Relaxed structures: InAl7PAs7

One point defect at a time was put into InAl7PAs7: Al vacancy (site 1 of 5); In-on-Al antisite (site 2 of 5); As vacancy (site 1 of 5). The perfect cell has 32 atoms. Its lattice was held, and the atoms relaxed.

InAl7PAs7 (Cm), relaxed in r2SCAN:
{"group": "Cm", "cell": {"a": 13.965, "b": 8.062, "c": 6.99, "beta": 109.44}, "sites": [["Al", "2a", 0.0015, 0, 0.0047], ["Al", "2a", 0.0019, 0.5, 0.9983], ["Al", "2a", 0.2505, 0, 0.5025], ["Al", "4b", 0.2489, 0.2522, 0.0021], ["Al", "4b", 0.4999, 0.2501, 0.4996], ["As", "2a", 0.1887, 0, 0.1303], ["As", "2a", 0.4375, 0, 0.6245], ["As", "2a", 0.4454, 0.5, 0.6319], ["As", "4b", 0.185, 0.2399, 0.6309], ["As", "4b", 0.4374, 0.2496, 0.125], ["In", "2a", 0.2484, 0.5, 0.49], ["P", "2a", 0.1838, 0.5, 0.1029]]}

InAl7PAs7 (Cm), relaxed in PBEsol:
{"group": "Cm", "cell": {"a": 13.95, "b": 8.053, "c": 6.982, "beta": 109.44}, "sites": [["Al", "2a", 0.0015, 0, 0.0048], ["Al", "2a", 0.002, 0.5, 0.9986], ["Al", "2a", 0.2506, 0, 0.5025], ["Al", "4b", 0.2489, 0.2525, 0.0024], ["Al", "4b", 0.4998, 0.25, 0.4993], ["As", "2a", 0.1887, 0, 0.13], ["As", "2a", 0.4376, 0, 0.6246], ["As", "2a", 0.4452, 0.5, 0.6317], ["As", "4b", 0.185, 0.2403, 0.6308], ["As", "4b", 0.4373, 0.2494, 0.1248], ["In", "2a", 0.2484, 0.5, 0.4897], ["P", "2a", 0.1839, 0.5, 0.1036]]}

A neutral Al vacancy (site 1 of 5) in InAl7PAs7 (Cm), 32-atom cell, relaxed in r2SCAN:
31
Lattice="0 -8.0624 0 -6.9827 4.0312 -0.0004 4.6544 0 -13.1828" pbc="T T T"
P 0.006 0 -12.523
As 3.429 -5.929 -12.345
As 0.055 -4.031 -12.346
As 3.429 -2.134 -12.345
In -0.004 0 -9.973
Al 3.48 -6.033 -9.889
Al -0.002 -4.031 -9.894
Al 3.48 -2.029 -9.889
As 2.312 -4.031 -9
As -1.215 -2.094 -9.04
As 2.415 0 -9.034
As -1.215 2.094 -9.04
Al -4.648 -4.031 -6.568
Al -1.187 -1.995 -6.583
Al -1.187 1.995 -6.583
Al -4.634 0 -6.535
P -2.32 0 -5.899
As 1.148 -6.063 -5.754
As 1.148 -1.999 -5.754
As -2.325 -4.031 -5.747
Al 1.139 -6.11 -3.263
Al -2.322 -4.031 -3.285
Al 1.139 -1.952 -3.263
In -2.206 0 -3.326
As 0.018 -4.031 -2.527
As -3.528 -2.078 -2.485
As -3.528 2.078 -2.485
As 0.128 0 -2.202
Al -3.53 -1.986 -0.057
Al -6.915 0 -0.086
Al -3.53 1.986 -0.057

A neutral Al vacancy (site 1 of 5) in InAl7PAs7 (Cm), 32-atom cell, relaxed in PBEsol:
31
Lattice="0 -8.0533 0 -6.9748 4.0266 -0.0004 4.6492 0 -13.1669" pbc="T T T"
P 0.005 0 -12.511
As 3.473 -6.009 -12.373
As -0.041 -4.027 -12.389
As 3.473 -2.044 -12.373
In -0.004 0 -9.971
Al 3.476 -6.032 -9.909
Al -0.017 -4.027 -9.921
Al 3.476 -2.022 -9.909
As 2.303 -4.027 -9.016
As -1.216 -2.09 -9.035
As 2.41 0 -9.025
As -1.216 2.09 -9.035
Al -4.645 -4.027 -6.56
Al -1.188 -1.991 -6.578
Al -1.188 1.991 -6.578
Al -4.632 0 -6.531
P -2.317 0 -5.879
As 1.142 -6.059 -5.733
As -2.323 -4.027 -5.741
As 1.142 -1.994 -5.733
Al -2.316 -4.027 -3.279
In -2.178 0 -3.31
Al 1.134 -6.109 -3.237
Al 1.134 -1.944 -3.237
As 0.02 -4.027 -2.511
As -3.517 -2.069 -2.475
As -3.517 2.069 -2.475
As 0.137 0 -2.084
Al -6.923 0 -0.061
Al -3.517 -1.993 -0.036
Al -3.517 1.993 -0.036

A neutral In-on-Al antisite (site 2 of 5) in InAl7PAs7 (Cm), 32-atom cell, relaxed in r2SCAN:
32
Lattice="0 -8.0624 0 -6.9827 4.0312 -0.0004 4.6544 0 -13.1828" pbc="T T T"
Al 1.144 -1.999 -13.17
Al -2.308 4.016 -13.18
As 3.489 -6.044 -12.508
P -0.002 0.001 -12.509
As 3.49 -2.019 -12.359
As 0.003 -4.032 -12.324
In -0.004 0.007 -9.96
In 3.488 -6.045 -9.905
Al 0 -4.034 -9.87
Al -3.49 2.015 -9.89
As 2.277 -3.941 -9.016
As -1.106 -2.097 -8.969
As 2.369 -0.094 -8.962
As -1.214 2.098 -9.024
Al -4.631 0.011 -6.574
Al -1.184 1.998 -6.576
Al -4.652 -4.043 -6.527
Al -1.172 -1.997 -6.545
P -2.329 0.001 -5.909
As 1.161 -6.043 -5.766
As -2.324 -4.032 -5.73
As 1.161 -2.021 -5.735
In -2.326 0 -3.359
Al 1.164 -6.047 -3.3
Al -2.327 -4.03 -3.28
Al 1.163 -2.017 -3.299
As 0.004 -4.027 -2.49
As -3.54 -2.097 -2.433
As 0.1 -0.006 -2.442
As -3.547 2.098 -2.449
Al -6.946 0.014 -0.04
Al -3.528 1.999 -0.015

A neutral In-on-Al antisite (site 2 of 5) in InAl7PAs7 (Cm), 32-atom cell, relaxed in PBEsol:
32
Lattice="0 -8.0533 0 -6.9748 4.0266 -0.0004 4.6492 0 -13.1669" pbc="T T T"
Al 1.142 -1.994 -13.153
Al -2.306 4.011 -13.163
As 3.485 -6.036 -12.491
P -0.002 0.001 -12.489
As 0.005 -4.027 -12.311
As 3.486 -2.018 -12.346
In -0.003 0.007 -9.95
In 3.483 -6.038 -9.894
Al 0.001 -4.031 -9.86
Al 3.49 -2.015 -9.882
As 2.276 -3.937 -9.006
As -1.106 -2.091 -8.96
As 2.365 -0.092 -8.953
As -1.211 2.092 -9.013
Al -4.624 0.011 -6.565
Al -1.184 1.994 -6.566
Al -4.647 -4.037 -6.519
Al -1.173 -1.992 -6.535
P -2.327 0.002 -5.898
As 1.159 -6.035 -5.76
As -2.32 -4.027 -5.724
As 1.159 -2.019 -5.731
In -2.323 0 -3.357
Al 1.163 -6.04 -3.297
Al -2.323 -4.026 -3.275
Al 1.161 -2.016 -3.296
As 0.005 -4.023 -2.486
As -3.535 -2.092 -2.43
As 0.097 -0.006 -2.44
As -3.541 2.093 -2.446
Al -6.935 0.015 -0.037
Al -3.525 1.995 -0.011

A neutral As vacancy (site 1 of 5) in InAl7PAs7 (Cm), 32-atom cell, relaxed in r2SCAN:
31
Lattice="0 -8.0624 0 -6.9827 4.0312 -0.0004 4.6544 0 -13.1828" pbc="T T T"
Al 1.156 -2.001 -13.165
Al -2.25 -4.027 -13.138
Al 1.354 -6.077 -12.881
P 0.064 -0.004 -12.44
As 0.041 -4.025 -12.287
As 3.512 -2.011 -12.342
Al 3.261 -6.078 -10.285
Al 3.463 -2.029 -9.865
In -0.081 -0.079 -9.891
Al -0.068 -3.984 -9.843
As 2.286 -4.058 -9.128
As -1.455 -2.122 -9.113
As 2.377 0.001 -9.076
As -1.231 2.09 -9.024
Al -4.65 -4.03 -6.6
Al -1.243 -2.009 -6.625
Al -4.631 -0.014 -6.646
Al -1.198 1.994 -6.581
P -2.345 -0.001 -5.909
As 1.158 -6.049 -5.778
As 1.147 -2.023 -5.803
As -2.342 -4.045 -5.715
In -2.317 0.029 -3.351
Al -5.782 -2.018 -3.306
Al -5.732 2.033 -3.268
Al -2.317 -4.045 -3.248
As 0.04 -4.023 -2.486
As -3.51 -2.087 -2.427
As 0.117 0.012 -2.413
As -3.458 2.099 -2.252
Al -6.799 0.124 -0.05

A neutral As vacancy (site 1 of 5) in InAl7PAs7 (Cm), 32-atom cell, relaxed in PBEsol:
31
Lattice="0 -8.0533 0 -6.9748 4.0266 -0.0004 4.6492 0 -13.1669" pbc="T T T"
Al -2.275 -3.977 -13.091
Al 1.149 -2.003 -13.144
Al 1.381 -6.075 -12.847
P 0.072 -0.002 -12.412
As 0.038 -4.031 -12.274
As 3.503 -1.999 -12.321
Al 3.252 -6.085 -10.337
In -0.085 -0.096 -9.87
Al -0.063 -3.976 -9.828
Al 3.458 -2.036 -9.846
As 2.294 -4.078 -9.129
As -1.482 -2.129 -9.111
As 2.377 0.005 -9.078
As -1.223 2.08 -9.016
Al -4.642 -4.024 -6.599
Al -1.244 -2.008 -6.62
Al -4.621 -0.02 -6.642
Al -1.196 1.988 -6.575
P -2.341 -0.003 -5.898
As 1.156 -6.043 -5.772
As 1.147 -2.023 -5.802
As -2.338 -4.043 -5.708
Al -5.775 -2.018 -3.301
In -2.313 0.036 -3.349
Al -5.721 2.039 -3.26
Al -2.319 -4.042 -3.241
As 0.04 -4.016 -2.488
As -3.503 -2.078 -2.424
As 0.109 0.017 -2.393
As -3.452 2.093 -2.23
Al -6.776 0.156 -0.056
